Ba2Ag2CTe (P-6m2)

This crystal was built from Ba2Ag2CSe (P-6m2; itself made from BaAgSb by substitution) by replacing Se by Te.

Method
VASP relaxed the cell in PBEsol, with PBE PAW potentials (C, Ag, Te, Ba_sv), a 520 eV cutoff, Gaussian smearing of 0.1 eV. That geometry also served for the hybrid HSE06 (VASP) and LAK (VASP). A copy was also relaxed with the machine-learned potential PET-OMAD-S.

Computing times, on virtual CPUs of a shared server
Method | k-points | One run
PBEsol (VASP) | 10×10×4 | 3 min on 1 CPU
LAK (VASP) | 10×10×4 | 10 min on 1 CPU
HSE06 (VASP) | 5×5×2 | 5.5 min on 6 CPUs
PET-OMAD-S | n/a | under 1 s on 1 CPU
One run is the wall time to compute the 6-atom cell from scratch, at fixed geometry with those k-points, plus any analysis of its bands, orbitals and charges, which differs between methods.

A machine-learned potential finds that this structure, once disturbed, distorts and gains at least 118 meV per atom. Spin-orbit coupling is left out of the properties listed below, though the crystal holds Te. The formation energy's elemental references include diamond-cubic C.

Structure
The crystal is hexagonal (P-6m2). Its primitive cell in extended XYZ format, in Å:
6
Lattice="4.4944 0 0 -2.2472 3.8923 0 0 0 9.055" pbc="T T T"
C 2.247 1.297 0
Te 0 2.595 4.527
Ag 2.247 1.297 4.527
Ag 0 2.595 0
Ba 0 0 7.228
Ba 0 0 1.827

Properties
Band gap (eV): PBEsol gives 0.00, HSE06 gives 0.37, LAK gives 0.37
Formation energy (eV/atom): PBEsol gives 0.013, PET-OMAD-S gives 0.027
Volume per atom (Å³): PBEsol gives 26.40, PET-OMAD-S gives 26.50
Harmonic-mean hole mass (m_e): LAK gives 0.14
Highest TO phonon at Γ (cm⁻¹): PET-OMAD-S gives 208

It has no band gap in PBEsol.

Stability
At 0 K, local-orbital revPBE+D3(BJ) in the program CP2K finds it unstable, with imaginary vibration at the zone centre (down to 44i cm⁻¹).